Crystal record: Na3Ba3PBi2 (P-62m)

The starting structure is a calculated one from the Open Quantum Materials Database.

The geometry is from HSE06 (our DFT code, 420 eV cutoff) under symmetry constraints. Single-point runs followed with G0W0@r2SCAN (VASP). Values from r2SCAN (our DFT code) follow a separate relaxation.

Computing times, on virtual CPUs of a shared AMD EPYC server
Method | k-points | One run
HSE06 (our DFT code) | 3×3×5 | 64 s on 2 CPUs
HSE06 (VASP) | 2×2×3 | not given
r2SCAN (our DFT code) | 3×3×5 | 34 s on 1 CPU
r2SCAN-L (VASP) | 3×3×5 | not given
r2SCAN+SOC (our DFT code) | 3×3×5 | 89 s on 2 CPUs
HISS (our DFT code) | 2×2×3 | 65 s on 1 CPU
G0W0@r2SCAN (VASP) | 3×3×4 | not given
One run is the wall time to compute the 9-atom cell from scratch, at fixed geometry with those k-points, plus any analysis of its bands, orbitals and charges, which differs between methods. Semilocal runs correct the energies, forces and stresses of HSE06 (VASP) and HISS (our DFT code) for a coarse k-mesh, and a single run's time leaves them out.

The G0W0@r2SCAN gap is rough, as its basis and k-mesh aren't fully converged. Spin-orbit coupling is left out of the properties listed below, though the crystal holds Bi. The formation energy's elemental references include orthorhombic P.

data_Na3Ba3PBi2
_symmetry_space_group_name_H-M 'P-62m'
_symmetry_Int_Tables_number 189
_cell_length_a 8.447
_cell_length_b 8.447
_cell_length_c 5.014
_cell_angle_alpha 90
_cell_angle_beta 90
_cell_angle_gamma 120
loop_
_atom_site_label
_atom_site_fract_x
_atom_site_fract_y
_atom_site_fract_z
Na1 0 0.231 0
P1 0 0 0.5
Ba1 0 0.6098 0.5
Bi1 0.3333 0.6667 0

Property | HSE06 | G0W0@r2SCAN | r2SCAN
Band gap (eV) | 0.90 | 1.15 | 0.86
Formation energy (eV/atom) | −0.881 | n/a | −0.942
Volume per atom (Å³) | 34.43 | n/a | 34.58
Harmonic-mean electron mass (m_e) | n/a | n/a | 0.186
Harmonic-mean hole mass (m_e) | n/a | n/a | 0.26

In HSE06 the gap is direct; the valence edge is mainly Bi p; the conduction edge is mainly Na s, Bi s and P s. LDA in the program VASP disagrees on the band gap, giving 0.26 eV. Local-orbital PBEsol in the program SIESTA disagrees on the band gap, giving 0.31 eV.

At 0 K, PBEsol in our DFT code finds no imaginary vibration at the zone centre.